Crystal record: V10BGe6 (P-31m)

The starting structure is that of V10BSi6 (P-31m), with Si replaced by Ge.

Method
VASP relaxed the atoms and the lattice in PBE, with PBE PAW potentials (B, V_pv, Ge_d), a 520 eV cutoff, Gaussian smearing of 0.1 eV and 4×4×5 k-points along the computed cell's own vectors. The spins are collinear and spin–orbit coupling is left out, so no moment has an orbital part. An atom's moment is the part within a sphere round it, so the atoms' moments needn't add up to the cell's.

Computing times, on virtual CPUs of a shared Intel Xeon server
Method | k-points | Work | Runs | Total CPU time
PBE (VASP) | 4×4×5 | 1 cell of 17 atoms, relaxed | 4 | 1.9 h
A total includes any relaxation, mostly from another method's geometry, and further runs for band edges, spin states, other properties or references, whose cells and meshes can differ.

The PBE formation energy is against the pure elements, each relaxed by the same method, and has no fitted corrections. In a test on known compounds, such values lay typically 0.05 eV per atom from measured enthalpies, and over 0.18 in one case of ten. It doesn't show whether the crystal is stable against other compounds.

Results
Net spin moment of the 17-atom cell: PBE gives 0.00 μB
Formation energy: PBE gives −0.431 eV/atom
Volume: PBE gives 13.43 Å³ per atom

In PBE the state given has no atom with a moment of 0.1 μB or more, and no gap or one of under 0.1 eV. Its spins started with sizes of 2.5 μB on V. The crystal was first relaxed from a start with parallel spins, and two other patterns of signs were then tried at that geometry. Both ended with much the same moments as the first. An order that wasn't tried may lie lower. The relaxation kept the symmetry of the atoms and their starting spins. Any distortions of under 0.02 Å were then averaged out.

Structure
The crystal is trigonal (P-31m). Its 17-atom cell in JSON:
{"lattice_angstrom": [[7.3006, 0.0, 0.0], [-3.6503, 6.3225, 0.0], [0.0, 0.0, 4.9463]], "species": ["B", "V", "V", "V", "V", "V", "V", "V", "V", "V", "V", "Ge", "Ge", "Ge", "Ge", "Ge", "Ge"], "fractional": [[0.0, 0.0, 0.5], [0.0, 0.7601, 0.249], [0.2399, 0.2399, 0.249], [0.7601, 0.0, 0.249], [0.0, 0.2399, 0.751], [0.7601, 0.7601, 0.751], [0.2399, 0.0, 0.751], [0.3333, 0.6667, 0.5], [0.6667, 0.3333, 0.5], [0.6667, 0.3333, 0.0], [0.3333, 0.6667, 0.0], [0.0, 0.3954, 0.2475], [0.6046, 0.6046, 0.2475], [0.3954, 0.0, 0.2475], [0.0, 0.6046, 0.7525], [0.3954, 0.3954, 0.7525], [0.6046, 0.0, 0.7525]]}

Spin moments in μB, in the same order of atoms:
PBE: 0.00 0.00 0.00 0.00 0.00 0.00 0.00 0.00 0.00 0.00 0.00 0.00 0.00 0.00 0.00 0.00 0.00